Relaxed structures: TaNbP2

In TaNbP2, every P atom was replaced by N, Sb or Bi. Each began in the structure of TaNbP2, and the atoms and the lattice relaxed within its symmetry.

TaNbSb2 (Pc), relaxed in PBEsol (VASP):
{"group": "Pc", "cell": {"a": 5.226, "b": 5.228, "c": 6.598, "beta": 113.32}, "sites": [["Nb", "2a", 0.0005, 0.1258, 0.9982], ["Sb", "2a", 0.4204, 0.1243, 0.8384], ["Sb", "2a", 0.9177, 0.3744, 0.3384], ["Ta", "2a", 0.4964, 0.3759, 0.4964]]}

TaNbBi2 (Pc), relaxed in PBEsol (VASP):
{"group": "Pc", "cell": {"a": 5.372, "b": 5.373, "c": 6.754, "beta": 113.42}, "sites": [["Bi", "2a", 0.4215, 0.1238, 0.8392], ["Bi", "2a", 0.9174, 0.3739, 0.3394], ["Nb", "2a", 0.0011, 0.1265, 0.9977], ["Ta", "2a", 0.4949, 0.3766, 0.4952]]}
